Relaxed structures: Sn2GeSi

In Sn2GeSi, every Si atom was replaced by C or Pb. Each began in the structure of Sn2GeSi, and the atoms and the lattice relaxed within its symmetry.

Sn2GeSi (I-42d), relaxed in r2SCAN (VASP):
{"group": "I-42d", "cell": {"a": 6.069, "c": 12.138}, "sites": [["Ge", "4a", 0, 0, 0], ["Si", "4b", 0, 0, 0.5], ["Sn", "8d", 0.244, 0.75, 0.625]]}

Sn2GeSi (I-42d), relaxed in PBEsol (VASP):
{"group": "I-42d", "cell": {"a": 6.053, "c": 12.106}, "sites": [["Ge", "4a", 0, 0, 0], ["Si", "4b", 0, 0, 0.5], ["Sn", "8d", 0.2438, 0.75, 0.625]]}

Sn2GeSi (I-42d), relaxed in BEEF-vdW (VASP):
{"group": "I-42d", "cell": {"a": 6.175, "c": 12.346}, "sites": [["Ge", "4a", 0, 0, 0], ["Si", "4b", 0, 0, 0.5], ["Sn", "8d", 0.2421, 0.75, 0.625]]}

Sn2GeSi (I-42d), relaxed in LDA (SIESTA):
{"group": "I-42d", "cell": {"a": 6.029, "c": 12.059}, "sites": [["Ge", "4a", 0, 0, 0], ["Si", "4b", 0, 0, 0.5], ["Sn", "8d", 0.2439, 0.75, 0.625]]}

Sn2GeC (I-42d), relaxed in PBEsol (VASP):
{"group": "I-42d", "cell": {"a": 5.608, "c": 10.855}, "sites": [["C", "4b", 0, 0, 0.5], ["Ge", "4a", 0, 0, 0], ["Sn", "8d", 0.1897, 0.75, 0.625]]}

Sn2GeC (I-42d), relaxed in BEEF-vdW (VASP):
{"group": "I-42d", "cell": {"a": 5.722, "c": 11.089}, "sites": [["C", "4b", 0, 0, 0.5], ["Ge", "4a", 0, 0, 0], ["Sn", "8d", 0.1903, 0.75, 0.625]]}

Sn2GeC (I-42d), relaxed in LDA (SIESTA):
{"group": "I-42d", "cell": {"a": 5.588, "c": 10.842}, "sites": [["C", "4b", 0, 0, 0.5], ["Ge", "4a", 0, 0, 0], ["Sn", "8d", 0.1907, 0.75, 0.625]]}

Sn2GePb (I-42d), relaxed in PBEsol (VASP):
{"group": "I-42d", "cell": {"a": 6.431, "c": 12.736}, "sites": [["Ge", "4a", 0, 0, 0], ["Pb", "4b", 0, 0, 0.5], ["Sn", "8d", 0.2187, 0.75, 0.125]]}

Sn2GePb (I-42d), relaxed in BEEF-vdW (VASP):
{"group": "I-42d", "cell": {"a": 6.626, "c": 13.089}, "sites": [["Ge", "4a", 0, 0, 0], ["Pb", "4b", 0, 0, 0.5], ["Sn", "8d", 0.2175, 0.75, 0.125]]}

Sn2GePb (I-42d), relaxed in LDA (SIESTA):
{"group": "I-42d", "cell": {"a": 6.397, "c": 12.678}, "sites": [["Ge", "4a", 0, 0, 0], ["Pb", "4b", 0, 0, 0.5], ["Sn", "8d", 0.2199, 0.75, 0.125]]}
